Crystal record: BaCa2Ni3Sn3Ge6 (Fmm2)

BaCa2Ni3Sn3Ge6 was derived from SrNiSnGe2 (I4mm) by replacing Sr by Ca, then replacing Ca by Ba, then replacing 66.7% of the Ba by Ca in an ordered pattern.

r2SCAN: meta-GGA DFT (VASP), gave the structure
PBEsol: plane-wave DFT (VASP), relaxed for itself
SevenNet-l3i5: machine-learned potential, relaxed for itself

Computing times, on virtual CPUs of a shared Intel Xeon server
Method | k-points | One run
r2SCAN (VASP) | 5×5×5 | not given
r2SCAN (GPAW) | 5×5×5 | 57 min on 8 CPUs
PBEsol (VASP) | 5×5×5 | not given
SevenNet-l3i5 | n/a | under 1 s on 1 CPU
One run is the wall time to compute the 15-atom cell from scratch, at fixed geometry with those k-points, plus any analysis of its bands, orbitals and charges, which differs between methods.

The properties listed below are for a state with no moment on Ni. The density of states is a broadened average over interpolated bands, and can be 20% or more from the value at the Fermi level itself.

Orthorhombic, Fmm2 (No. 42), with a = 6.397 Å, b = 19.087 Å, c = 10.188 Å
Ni 8c (0, 0.3320, 0.3423), 4a (0, 0, 0.3436)
Ge 8b (1/4, 1/4, 0.2623), 16e (0.244, 0.0866, 0.2575)
Ba 4a (0, 0, 0.9973)
Ca 8c (0, 0.3351, 0.0056)
Sn 8c (0, 0.1709, 0.0881), 4a (0, 0, 0.5948)

Method | Formation energy (eV/atom) | Volume per atom (Å³) | Bulk modulus (GPa) | Density of states within 0.4 eV of E_F (states/eV per atom)
r2SCAN | −0.385 | 20.73 | n/a | 0.37
PBEsol | −0.450 | 20.27 | n/a | 0.38
SevenNet-l3i5 | −0.422 | 21.21 | 67 | n/a

It has no band gap in r2SCAN.

At 0 K, SevenNet-l3i5 finds no imaginary vibration in a supercell of 60 atoms. Its r2SCAN energy of mixing from BaNiSnGe2 and CaNiSnGe2 in the I4mm structure is +6 meV/atom.